Relaxed structures: BaSrRu2O6

In BaSrRu2O6, every Ru atom was replaced by Ti or Ta. Each began in the structure of BaSrRu2O6, and the atoms and the lattice relaxed within its symmetry.

BaSrTi2O6 (Amm2), unstable to distortion according to a learned potential, relaxed in PBE:
{"group": "Amm2", "cell": {"a": 7.62, "b": 3.111, "c": 10.837}, "sites": [["Ba", "2b", 0.5, 0, 0.2573], ["O", "2a", 0, 0, 0.0542], ["O", "2b", 0.5, 0, 0.9586], ["O", "4c", 0.1998, 0, 0.3804], ["O", "4c", 0.2848, 0, 0.6159], ["Sr", "2a", 0, 0, 0.7378], ["Ti", "4c", 0.2453, 0, 0.9997]]}

BaSrTa2O6 (Amm2), held on the lattice of BaSrRu2O6, relaxed in PBE:
{"group": "Amm2", "cell": {"a": 7.531, "b": 3.278, "c": 10.472}, "sites": [["Ba", "2b", 0.5, 0, 0.2498], ["O", "2a", 0, 0, 0.0689], ["O", "2b", 0.5, 0, 0.9571], ["O", "4c", 0.1916, 0, 0.3752], ["O", "4c", 0.2877, 0, 0.6183], ["Sr", "2a", 0, 0, 0.744], ["Ta", "4c", 0.2436, 0, 0.9966]]}
